Ni2PdSb4 (C2/m)

This crystal was built from Ni3Sb4 (C2/m; itself made from Ni3Sn4 by substitution) by replacing 33.3% of the Ni by Pd in an ordered pattern.

Method
We optimised the atoms and lattice with plane-wave PBEsol in VASP, keeping the symmetry.

Computing times, on virtual CPUs of a shared server
Method | k-points | One run
PBEsol (VASP) | 9×9×7 | 2.3 min on 4 CPUs
r2SCAN (VASP) | 9×9×7 | 4 min on 16 CPUs
One run is the wall time to compute the 7-atom cell from scratch, at fixed geometry with those k-points, plus any analysis of its bands, orbitals and charges, which differs between methods.

The density of states is a broadened average over interpolated bands, and can be 20% or more from the value at the Fermi level itself. The properties listed below are for a state with no moment on Ni.

Structure
data_Ni2PdSb4
_symmetry_space_group_name_H-M 'C2/m'
_symmetry_Int_Tables_number 12
_cell_length_a 12.525
_cell_length_b 4.07
_cell_length_c 5.506
_cell_angle_alpha 90
_cell_angle_beta 105.52
_cell_angle_gamma 90
loop_
_atom_site_label
_atom_site_fract_x
_atom_site_fract_y
_atom_site_fract_z
Pd1 0 0 0
Ni1 0.2254 0 0.329
Sb1 0.5813 0 0.329
Sb2 0.1766 0 0.8142

Properties
Property | PBEsol
Formation energy (eV/atom) | −0.242
Volume per atom (Å³) | 19.32
Density of states within 0.4 eV of E_F (states/eV per atom) | 0.52

It has no band gap in PBEsol, and the states at the Fermi level are mainly Ni d and Sb p. The machine-learned potential SevenNet-0 has no result, as it relaxes the crystal to another structure.

Stability
Its PBEsol energy of mixing from Ni3Sb4 and Pd3Sb4 in the C2/m structure is +8 meV/atom.